Relaxed structures: Pb2ZnS2Se

Biaxial strain was applied to Pb2ZnS2Se in the (001) plane. Positive strain is tensile. Indices refer to the conventional cell of the ordered crystal (Cmc21). The atoms and the rest of the lattice relaxed, so that the only stress is the imposed one.

Pb2ZnS2Se (Cmc21), -0.5% biaxial strain in the (001) plane, relaxed in r2SCAN (VASP):
{"group": "Cmc2_1", "cell": {"a": 11.965, "b": 9.182, "c": 6.276}, "sites": [["Pb", "8b", 0.1557, 0.3411, 0.4811], ["S", "8b", 0.1526, 0.301, 0.9197], ["Se", "4a", 0, 0.1062, 0.3892], ["Zn", "4a", 0, 0.1526, 0.0034]]}

Pb2ZnS2Se (Cmc21), -0.5% biaxial strain in the (001) plane, relaxed in PBEsol (VASP):
{"group": "Cmc2_1", "cell": {"a": 11.963, "b": 9.029, "c": 6.137}, "sites": [["Pb", "8b", 0.1571, 0.3416, 0.5268], ["S", "8b", 0.1521, 0.3093, 0.0751], ["Se", "4a", 0, 0.1052, 0.6053], ["Zn", "4a", 0, 0.1578, 0.9968]]}

Pb2ZnS2Se (Cmc21), -1% biaxial strain in the (001) plane, relaxed in r2SCAN (VASP):
{"group": "Cmc2_1", "cell": {"a": 11.905, "b": 9.136, "c": 6.303}, "sites": [["Pb", "8b", 0.1554, 0.342, 0.5174], ["S", "8b", 0.1529, 0.3015, 0.081], ["Se", "4a", 0, 0.1059, 0.6126], ["Zn", "4a", 0, 0.1526, 0.9965]]}

Pb2ZnS2Se (Cmc21), -1% biaxial strain in the (001) plane, relaxed in PBEsol (VASP):
{"group": "Cmc2_1", "cell": {"a": 11.903, "b": 8.984, "c": 6.169}, "sites": [["Pb", "8b", 0.1566, 0.3424, 0.5248], ["S", "8b", 0.1524, 0.3097, 0.0762], ["Se", "4a", 0, 0.1046, 0.6076], ["Zn", "4a", 0, 0.158, 0.9965]]}

Pb2ZnS2Se (Cmc21), -1.5% biaxial strain in the (001) plane, relaxed in r2SCAN (VASP):
{"group": "Cmc2_1", "cell": {"a": 11.845, "b": 9.09, "c": 6.336}, "sites": [["Pb", "8b", 0.1551, 0.343, 0.4844], ["S", "8b", 0.1532, 0.3017, 0.9181], ["Se", "4a", 0, 0.1058, 0.3854], ["Zn", "4a", 0, 0.1523, 0.0037]]}

Pb2ZnS2Se (Cmc21), -1.5% biaxial strain in the (001) plane, relaxed in PBEsol (VASP):
{"group": "Cmc2_1", "cell": {"a": 11.843, "b": 8.938, "c": 6.206}, "sites": [["Pb", "8b", 0.1561, 0.3431, 0.4777], ["S", "8b", 0.1529, 0.3099, 0.9226], ["Se", "4a", 0, 0.1039, 0.3897], ["Zn", "4a", 0, 0.1583, 0.0038]]}

Pb2ZnS2Se (Cmc21), -1.5% biaxial strain in the (001) plane, other dimensions held, relaxed in r2SCAN (VASP):
{"group": "Cmc2_1", "cell": {"a": 11.845, "b": 9.09, "c": 6.255}, "sites": [["Pb", "8b", 0.1553, 0.3436, 0.4805], ["S", "8b", 0.1532, 0.3028, 0.9203], ["Se", "4a", 0, 0.1058, 0.3891], ["Zn", "4a", 0, 0.1528, 0.0034]]}

Pb2ZnS2Se (Cmc21), -1.5% biaxial strain in the (001) plane, other dimensions held, relaxed in PBEsol (VASP):
{"group": "Cmc2_1", "cell": {"a": 11.843, "b": 8.938, "c": 6.11}, "sites": [["Pb", "8b", 0.1564, 0.3437, 0.4722], ["S", "8b", 0.1529, 0.311, 0.9256], ["Se", "4a", 0, 0.1042, 0.395], ["Zn", "4a", 0, 0.1589, 0.0035]]}
